Crystal record: Rh4PdPt3O8 (R-3m)

Rh4PdPt3O8 was modelled from RhPdO2 (R-3m) by replacing 75% of the Pd by Pt in an ordered pattern.

We optimised the atoms and lattice with plane-wave r2SCAN in VASP, keeping the symmetry. For comparison we relaxed it with PBEsol (VASP) and the machine-learned potential MACE-MPA-0.

Computing times, on virtual CPUs of a shared AMD EPYC server
Method | k-points | One run
r2SCAN (VASP) | 7×7×7 | not given
PBEsol (VASP) | 7×7×7 | not given
MACE-MPA-0 | n/a | under 1 s on 1 CPU
PBEsol+DMFT (w2dynamics) | 8×8×8 | 16 min on 16 CPUs
One run is the wall time to compute the 16-atom cell from scratch, at fixed geometry with those k-points, plus any analysis of its bands, orbitals and charges, which differs between methods. DMFT's k-points and times are for primitive cells, which can have fewer atoms, and one run covers its bands and all the iterations of its loop.

The density of states is a broadened average over interpolated bands, and can be 20% or more from the value at the Fermi level itself.

The crystal is trigonal (R-3m). Its primitive cell in extended XYZ format, in Å:
16
Lattice="0 5.2194 3.0134 0 5.2194 -3.0134 -6.0855 1.7398 3.0134" pbc="T T T"
O -4.088 6.959 0
O -4.088 4.35 1.507
O -4.079 9.569 1.507
O -4.088 6.959 3.013
O -1.998 5.22 3.013
O -1.998 7.829 1.507
O -2.006 2.61 1.507
O -1.998 5.22 0
Rh -3.043 6.089 1.507
Rh -3.043 3.48 3.013
Rh -3.043 3.48 0
Rh -3.043 0.87 1.507
Pt 0 0 0
Pt 0 2.61 -1.507
Pt 0 5.219 0
Pd 0 2.61 1.507

Property | Method and value
Formation energy (eV/atom) | r2SCAN gives −0.744, PBEsol gives −0.615, MACE-MPA-0 gives −0.598
Volume per atom (Å³) | r2SCAN gives 11.96, PBEsol gives 11.70, MACE-MPA-0 gives 12.43
Bulk modulus (GPa) | MACE-MPA-0 gives 150
Density of states within 0.4 eV of E_F (states/eV per atom) | r2SCAN gives 0.15, PBEsol gives 0.22

It has no band gap in r2SCAN, and the states at the Fermi level are mainly Pt d and Pd d. Dynamical mean-field theory (PBEsol+DMFT in w2dynamics; U = 5.2 eV and J = 0.7 eV on Pd d; U = 4.5 eV and J = 0.67 eV on Rh d; a static U of 8 eV on O p) describes the paramagnet at 600 K. Such results depend on U and J, and some true Mott insulators stay metals. The paramagnet is a Fermi liquid. It has a mass enhancement of 1.1 and no large unscreened d moment.

At 0 K, MACE-MPA-0 finds no imaginary vibration in a supercell of 64 atoms.